Crystal record: CoRh3Si8 (P422)

This crystal was derived from CoSn2 (I4/mcm) by replacing Sn by Si, then replacing 75% of the Co by Rh in an ordered pattern.

How was it computed?
Structure relaxed by r2SCAN in our DFT code. Relaxed separately: the hybrid HSE06 (our DFT code) and PBEsol (our DFT code).

Computing times, on virtual CPUs of a shared AMD EPYC server
Method | k-points | One run
r2SCAN (our DFT code) | 7×6×6 | 74 s on 1 CPU
PBEsol (our DFT code) | 7×6×6 | 46 s on 1 CPU
MS2 (VASP) | 7×6×6 | not given
HSE06 (our DFT code) | 7×6×6 | 1.7 min on 6 CPUs
One run is the wall time to compute the 12-atom cell from scratch, at fixed geometry with those k-points, plus any analysis of its bands, orbitals and charges, which differs between methods.

The properties listed below are for a state with no moment on Co. HSE06 tends to make a metal's bands too wide and its moments too large, so a GGA is often nearer to measurement. The density of states is a broadened average over interpolated bands, and can be 20% or more from the value at the Fermi level itself.

Where are the atoms?
The crystal is tetragonal (P422). Its primitive cell in extended XYZ format, in Å:
12
Lattice="0 0 5.2318 -5.5693 0 0 0 -5.5693 0" pbc="T T T"
Rh 0 0 1.308
Rh -2.785 -2.785 3.924
Rh 0 0 3.924
Co -2.785 -2.785 1.308
Si -4.696 -1.974 0.114
Si -1.974 -4.696 2.502
Si -3.596 -0.873 2.502
Si -0.873 -3.596 0.114
Si -3.596 -4.696 0.114
Si -0.873 -1.974 2.502
Si -4.696 -3.596 2.502
Si -1.974 -0.873 0.114

What does the calculation predict?
Property | Method and value
Formation energy (eV/atom) | r2SCAN gives −0.326, HSE06 gives −0.439, PBEsol gives −0.502
Volume per atom (Å³) | r2SCAN gives 13.52, HSE06 gives 13.32, PBEsol gives 13.40
Bulk modulus (GPa) | PBEsol gives 193
Density of states within 0.4 eV of E_F (states/eV per atom) | r2SCAN gives 0.29, HSE06 gives 0.24, PBEsol gives 0.32

It has no band gap in r2SCAN, and the states at the Fermi level are mainly Si p and Rh d. It has none in HSE06 either.

What is known of its stability?
At 0 K, r2SCAN finds no imaginary vibration at the zone centre, though HSE06 finds a vibration that is very soft or unstable. Its r2SCAN energy of mixing from CoSi2 and RhSi2 in the I4/mcm structure is +13 meV/atom.